Relaxed structures: Ge3STe2

In Ge3STe2, every Ge atom was replaced by Cd, Sn or Pb. Each began in the structure of Ge3STe2, and the atoms and the lattice relaxed within its symmetry.

Ge3STe2 (I4/mmm), unstable to distortion according to a learned potential, relaxed in r2SCAN (VASP):
{"group": "I4/mmm", "cell": {"a": 4.114, "c": 17.331}, "sites": [["Ge", "2a", 0, 0, 0], ["Ge", "4e", 0, 0, 0.3467], ["S", "2b", 0, 0, 0.5], ["Te", "4e", 0, 0, 0.1677]]}

Ge3STe2 (I4/mmm), unstable to distortion according to a learned potential, relaxed in PBE (GPAW):
{"group": "I4/mmm", "cell": {"a": 4.136, "c": 17.414}, "sites": [["Ge", "2a", 0, 0, 0], ["Ge", "4e", 0, 0, 0.3467], ["S", "2b", 0, 0, 0.5], ["Te", "4e", 0, 0, 0.1683]]}

Cd3STe2 (I4/mmm), unstable to distortion according to a learned potential, relaxed in r2SCAN (VASP):
{"group": "I4/mmm", "cell": {"a": 4.172, "c": 17.975}, "sites": [["Cd", "2a", 0, 0, 0], ["Cd", "4e", 0, 0, 0.3524], ["S", "2b", 0, 0, 0.5], ["Te", "4e", 0, 0, 0.1632]]}

Cd3STe2 (I4/mmm), unstable to distortion according to a learned potential, relaxed in PBE (GPAW):
{"group": "I4/mmm", "cell": {"a": 4.185, "c": 18.064}, "sites": [["Cd", "2a", 0, 0, 0], ["Cd", "4e", 0, 0, 0.3528], ["S", "2b", 0, 0, 0.5], ["Te", "4e", 0, 0, 0.1631]]}

Sn3STe2 (I4/mmm), unstable to distortion according to a learned potential, relaxed in r2SCAN (VASP):
{"group": "I4/mmm", "cell": {"a": 4.399, "c": 18.51}, "sites": [["S", "2b", 0, 0, 0.5], ["Sn", "2a", 0, 0, 0], ["Sn", "4e", 0, 0, 0.345], ["Te", "4e", 0, 0, 0.1689]]}

Sn3STe2 (I4/mmm), unstable to distortion according to a learned potential, relaxed in PBE (GPAW):
{"group": "I4/mmm", "cell": {"a": 4.416, "c": 18.583}, "sites": [["S", "2b", 0, 0, 0.5], ["Sn", "2a", 0, 0, 0], ["Sn", "4e", 0, 0, 0.3452], ["Te", "4e", 0, 0, 0.1694]]}

Pb3STe2 (I4/mmm), unstable to distortion according to a learned potential, relaxed in r2SCAN (VASP):
{"group": "I4/mmm", "cell": {"a": 4.513, "c": 19.017}, "sites": [["Pb", "2a", 0, 0, 0], ["Pb", "4e", 0, 0, 0.3446], ["S", "2b", 0, 0, 0.5], ["Te", "4e", 0, 0, 0.1688]]}

Pb3STe2 (I4/mmm), unstable to distortion according to a learned potential, relaxed in PBE (GPAW):
{"group": "I4/mmm", "cell": {"a": 4.528, "c": 19.076}, "sites": [["Pb", "2a", 0, 0, 0], ["Pb", "4e", 0, 0, 0.3446], ["S", "2b", 0, 0, 0.5], ["Te", "4e", 0, 0, 0.1691]]}

Sn3STe2 (I4/mmm), held on the lattice of Ge3STe2, relaxed in r2SCAN (VASP):
{"group": "I4/mmm", "cell": {"a": 4.115, "c": 17.32}, "sites": [["S", "2b", 0, 0, 0.5], ["Sn", "2a", 0, 0, 0], ["Sn", "4e", 0, 0, 0.345], ["Te", "4e", 0, 0, 0.1715]]}

Sn3STe2 (I4/mmm), held on the lattice of Ge3STe2, relaxed in PBE (GPAW):
{"group": "I4/mmm", "cell": {"a": 4.136, "c": 17.404}, "sites": [["S", "2b", 0, 0, 0.5], ["Sn", "2a", 0, 0, 0], ["Sn", "4e", 0, 0, 0.3456], ["Te", "4e", 0, 0, 0.1722]]}
